Monoclinic Mo2STe2Se from first principles

This crystal was modelled from Ti2STe3 (Pm) by replacing Ti by Mo, then replacing 33.3% of the Te by Se in an ordered pattern.

r2SCAN+rVV10: meta-GGA DFT (VASP), gave the structure

Computing times, on virtual CPUs of a shared Intel Xeon server
Method | k-points | One run
r2SCAN+rVV10 (VASP) | 6×11×6 | 2.6 min on 4 CPUs
r2SCAN-L (VASP) | 6×11×6 | 1.9 min on 2 CPUs
revTPSS (VASP) | 6×11×6 | 3.4 min on 2 CPUs
HSE06 (VASP) | 3×6×3 | 4.8 min on 16 CPUs
One run is the wall time to compute the 6-atom cell from scratch, at fixed geometry with those k-points, plus any analysis of its bands, orbitals and charges, which differs between methods.

The formation energy's elemental references include the S8 molecule. The density of states is a broadened average over interpolated bands, and can be 20% or more from the value at the Fermi level itself.

The crystal is monoclinic (Pm). Its primitive cell in POSCAR format:
Mo2STe2Se
1.0
6.2813 0 0.0609
0 3.2909 0
0.0162 0 6.6849
S Mo Se Te
1 2 1 2
Direct
0.8428 0.5 0.7617
0.9389 0 0.0001
0.5859 0.5 0.0297
0.6823 0 0.2933
0.3313 0 0.7803
0.1937 0.5 0.2472

Its r2SCAN+rVV10 energy of mixing from Mo2STe3 and Mo2SSe3 in the Pm structure is −38 meV/atom.

Method | Formation energy (eV/atom) | Volume per atom (Å³) | Density of states within 0.4 eV of E_F (states/eV per atom)
r2SCAN+rVV10 | −0.579 | 23.03 | 0.32

It has no band gap in r2SCAN+rVV10, and the states at the Fermi level are mainly Mo d and Te p.